Computed properties of ScBiH2ClI3 (P3m1)

This crystal was derived from Y2H2ClI3 (P3m1) by making a 2 + 2 superlattice of Y and Lu (0001) planes, then replacing Lu by Sc, then replacing Y by Bi.

Structure relaxed by HSE06+D3 in the program VASP. Relaxed separately: r2SCAN+D3(BJ) (our DFT code).

Computing times, on virtual CPUs of a shared AMD EPYC server
Method | k-points | One run
HSE06+D3 (VASP) | 4×4×1 | not given
r2SCAN+D3(BJ) (our DFT code) | 8×8×1 | 81 s on 1 CPU
r2SCAN (VASP) | 8×8×1 | not given
r2SCANh (VASP) | 5×5×1 | not given
One run is the wall time to compute the 16-atom cell from scratch, at fixed geometry with those k-points, plus any analysis of its bands, orbitals and charges, which differs between methods. Semilocal runs correct the energies, forces and stresses of HSE06+D3 (VASP) for a coarse k-mesh, and a single run's time leaves them out.

A machine-learned potential finds that this structure, once disturbed, distorts and gains at least 5 meV per atom. Spin-orbit coupling is left out of the properties listed below, though the crystal holds Bi and I. The formation energy's elemental references include the I2 molecule. HSE06+D3 (VASP): In tests on layered crystals, this functional mostly had a layer's own lattice within 1%, but put the layers 2 to 3% too far apart. The HSE06+D3 k-mesh is coarse, which can put its gap about 0.05 eV off.

The crystal is trigonal (P3m1). Its primitive cell in POSCAR format:
ScBiH2ClI3
1.0
3.8671 0 0
-1.9335 3.349 0
0 0 30.2964
H Cl Sc Bi I
4 2 2 2 6
Direct
0.3333 0.6667 0.2382
0.3333 0.6667 0.7453
0.6667 0.3333 0.0058
0.6667 0.3333 0.4987
0.6667 0.3333 0.1852
0.6667 0.3333 0.6843
0 0 0.0061
0 0 0.2365
0 0 0.499
0 0 0.7447
0.3333 0.6667 0.0713
0.3333 0.6667 0.5734
0.3333 0.6667 0.4241
0.3333 0.6667 0.9404
0.6667 0.3333 0.3027
0.6667 0.3333 0.8189

Band gap (eV): HSE06+D3 gives 1.19, r2SCAN+D3(BJ) gives 0.92
Formation energy (eV/atom): r2SCAN+D3(BJ) gives −0.889
Volume per atom (Å³): HSE06+D3 gives 24.52, r2SCAN+D3(BJ) gives 24.16
Harmonic-mean electron mass (m_e): r2SCAN+D3(BJ) gives 0.895

In HSE06+D3 the gap is indirect; the valence edge is mainly H s and Bi s. Local-orbital LDA in the program GPAW disagrees on the band gap, giving 0.50 eV. LDA in the program VASP disagrees on the band gap, giving 0.54 eV. mTASK in the program VASP has no result, as it failed a test of convergence.

At 0 K, rVV10 in our DFT code finds it unstable, with imaginary vibration at the zone centre (down to 67i cm⁻¹).